Relaxed structures: TiTaCo8Cu2

A uniaxial stress strained TiTaCo8Cu2 along [0001]. Positive strain is tensile. Indices refer to the conventional cell of the ordered crystal (R3m). On the cubic axes of the simpler crystal in which Ti and Ta aren't told apart, [0001] is of the type <111>. The atoms and the rest of the lattice relaxed, so that the only stress is the imposed one.

TiTaCo8Cu2 (R3m), -1% uniaxial strain along [0001], spin-polarized, relaxed in PBEsol:
{"group": "R3m", "cell": {"a": 4.613, "c": 22.321}, "sites": [["Co", "3a", 0, 0, 0.1872], ["Co", "3a", 0, 0, 0.6874], ["Co", "9b", 0.1671, 0.3343, 0.2712], ["Co", "9b", 0.1675, 0.3351, 0.7705], ["Cu", "3a", 0, 0, 0.0006], ["Cu", "3a", 0, 0, 0.4995], ["Ta", "3a", 0, 0, 0.8755], ["Ti", "3a", 0, 0, 0.3746]]}

TiTaCo8Cu2 (R3m), -2% uniaxial strain along [0001], spin-polarized, relaxed in PBEsol:
{"group": "R3m", "cell": {"a": 4.627, "c": 22.096}, "sites": [["Co", "3a", 0, 0, 0.1872], ["Co", "3a", 0, 0, 0.6874], ["Co", "9b", 0.1672, 0.3345, 0.2711], ["Co", "9b", 0.1677, 0.3353, 0.7705], ["Cu", "3a", 0, 0, 0.0007], ["Cu", "3a", 0, 0, 0.4996], ["Ta", "3a", 0, 0, 0.8756], ["Ti", "3a", 0, 0, 0.3747]]}

TiTaCo8Cu2 (R3m), -3% uniaxial strain along [0001], spin-polarized, relaxed in PBEsol:
{"group": "R3m", "cell": {"a": 4.643, "c": 21.87}, "sites": [["Co", "3a", 0, 0, 0.1873], ["Co", "3a", 0, 0, 0.6875], ["Co", "9b", 0.1674, 0.3348, 0.2711], ["Co", "9b", 0.1678, 0.3356, 0.7704], ["Cu", "3a", 0, 0, 0.0008], ["Cu", "3a", 0, 0, 0.4996], ["Ta", "3a", 0, 0, 0.8756], ["Ti", "3a", 0, 0, 0.3747]]}

TiTaCo8Cu2 (R3m), -3% uniaxial strain along [0001], other dimensions held, spin-polarized, relaxed in PBEsol:
{"group": "R3m", "cell": {"a": 4.599, "c": 21.87}, "sites": [["Co", "3a", 0, 0, 0.1872], ["Co", "3a", 0, 0, 0.6874], ["Co", "9b", 0.1673, 0.3345, 0.2712], ["Co", "9b", 0.1678, 0.3356, 0.7704], ["Cu", "3a", 0, 0, 0.0007], ["Cu", "3a", 0, 0, 0.4995], ["Ta", "3a", 0, 0, 0.8755], ["Ti", "3a", 0, 0, 0.3748]]}
